Relaxed structures: AgZn4

Films of AgZn4 with (110) faces were cut to different thicknesses. Each has the bulk's composition, and bare surfaces. Indices refer to the conventional cell of the ordered crystal (I4/m). On the cubic axes of the simpler crystal in which Zn and Ag aren't told apart, (110) is of the type {210}. The in-plane lattice was held at the bulk's, and all atoms relaxed.

AgZn4 (I4/m), relaxed in PBEsol:
{"group": "I4/m", "cell": {"a": 6.126, "c": 3.842}, "sites": [["Ag", "2a", 0, 0, 0], ["Zn", "8h", 0.0967, 0.6957, 0.5]]}

AgZn4 (I4/m), relaxed in r2SCAN+D3(BJ)-ATM:
{"group": "I4/m", "cell": {"a": 6.13, "c": 3.852}, "sites": [["Ag", "2a", 0, 0, 0], ["Zn", "8h", 0.0959, 0.6956, 0.5]]}

The (110) surface of AgZn4 (I4/m), 4.3 Å film, relaxed in r2SCAN:
5
Lattice="4.7626 -0.0052 0 -1.5691 3.5385 0 0 0 16.4734" pbc="T T F"
Zn 1.214 0.538 6.829
Zn 1.933 2.974 6.855
Ag -0.785 1.769 8.237
Zn 1.26 0.559 9.619
Zn 1.979 2.995 9.644

The (110) surface of AgZn4 (I4/m), 4.3 Å film, relaxed in PBEsol:
5
Lattice="4.7387 0.0002 0 -1.5573 3.5117 0 0 0 16.4734" pbc="T T F"
Zn 1.207 0.535 6.85
Zn 1.927 2.956 6.879
Ag -0.779 1.756 8.237
Zn 1.254 0.556 9.594
Zn 1.974 2.976 9.623

The (110) surface of AgZn4 (I4/m), 4.3 Å film, relaxed in r2SCAN+D3(BJ)-ATM:
5
Lattice="4.743 -0.0033 0 -1.5613 3.5208 0 0 0 16.4734" pbc="T T F"
Zn 1.21 0.537 6.827
Zn 1.929 2.962 6.852
Ag -0.781 1.76 8.237
Zn 1.253 0.556 9.622
Zn 1.971 2.981 9.646

The (110) surface of AgZn4 (I4/m), 8.7 Å film, relaxed in r2SCAN:
10
Lattice="4.7626 -0.0052 0 -1.5691 3.5385 0 0 0 20.8052" pbc="T T F"
Zn 2.563 3.254 6.657
Zn 1.836 0.814 7.215
Ag -0.48 1.904 8.096
Zn 1.735 2.887 9.173
Zn 0.832 0.369 9.989
Zn 3.146 1.395 10.816
Zn 0.674 2.416 11.632
Ag 2.889 3.398 12.709
Zn 2.142 0.95 13.591
Zn -0.154 2.049 14.148

The (110) surface of AgZn4 (I4/m), 8.7 Å film, relaxed in PBEsol:
10
Lattice="4.7387 0.0002 0 -1.5573 3.5117 0 0 0 20.8052" pbc="T T F"
Zn 2.552 3.233 6.664
Zn 1.816 0.805 7.242
Ag -0.495 1.882 8.13
Zn 1.724 2.866 9.17
Zn 0.827 0.367 9.993
Zn 3.133 1.389 10.812
Zn 0.678 2.402 11.635
Ag 2.897 3.386 12.675
Zn 2.144 0.951 13.563
Zn -0.149 2.035 14.142

The (110) surface of AgZn4 (I4/m), 8.7 Å film, relaxed in r2SCAN+D3(BJ)-ATM:
10
Lattice="4.743 -0.0033 0 -1.5613 3.5208 0 0 0 20.8052" pbc="T T F"
Zn 2.544 3.235 6.663
Zn 1.819 0.807 7.229
Ag -0.49 1.889 8.114
Zn 1.724 2.871 9.177
Zn 0.828 0.367 9.994
Zn 3.135 1.39 10.811
Zn 0.677 2.407 11.628
Ag 2.891 3.389 12.692
Zn 2.143 0.95 13.576
Zn -0.143 2.043 14.142

The (110) surface of AgZn4 (I4/m), 13.0 Å film, relaxed in r2SCAN:
15
Lattice="4.7626 -0.0052 0 -1.5691 3.5385 0 0 0 25.137" pbc="T T F"
Zn 2.554 3.25 6.61
Zn 1.83 0.812 7.137
Ag -0.465 1.911 8.052
Zn 1.783 2.908 9.151
Zn 0.936 0.415 9.916
Zn 3.257 1.444 10.777
Zn 0.849 2.494 11.658
Ag 0 0 12.568
Zn 2.345 1.04 13.479
Zn -0.063 2.089 14.359
Zn 2.258 3.118 15.221
Zn 1.411 0.626 15.986
Ag 3.658 1.622 17.084
Zn 1.363 2.722 18
Zn 0.64 0.284 18.527

The (110) surface of AgZn4 (I4/m), 13.0 Å film, relaxed in PBEsol:
15
Lattice="4.7387 0.0002 0 -1.5573 3.5117 0 0 0 25.137" pbc="T T F"
Zn 2.53 3.223 6.62
Zn 1.794 0.796 7.171
Ag -0.499 1.88 8.103
Zn 1.76 2.882 9.153
Zn 0.921 0.408 9.931
Zn 3.233 1.434 10.79
Zn 0.846 2.476 11.665
Ag 0 0 12.568
Zn 2.336 1.036 13.472
Zn -0.051 2.078 14.347
Zn 2.261 3.104 15.206
Zn 1.422 0.63 15.984
Ag 3.68 1.632 17.034
Zn 1.387 2.716 17.966
Zn 0.651 0.289 18.517

The (110) surface of AgZn4 (I4/m), 13.0 Å film, relaxed in r2SCAN+D3(BJ)-ATM:
15
Lattice="4.743 -0.0033 0 -1.5613 3.5208 0 0 0 25.137" pbc="T T F"
Zn 2.529 3.228 6.622
Zn 1.803 0.799 7.156
Ag -0.485 1.891 8.085
Zn 1.766 2.89 9.162
Zn 0.927 0.411 9.929
Zn 3.236 1.435 10.788
Zn 0.844 2.481 11.662
Ag 0 0 12.568
Zn 2.337 1.036 13.475
Zn -0.054 2.083 14.349
Zn 2.255 3.107 15.208
Zn 1.415 0.628 15.975
Ag 3.667 1.626 17.052
Zn 1.379 2.718 17.981
Zn 0.653 0.29 18.515
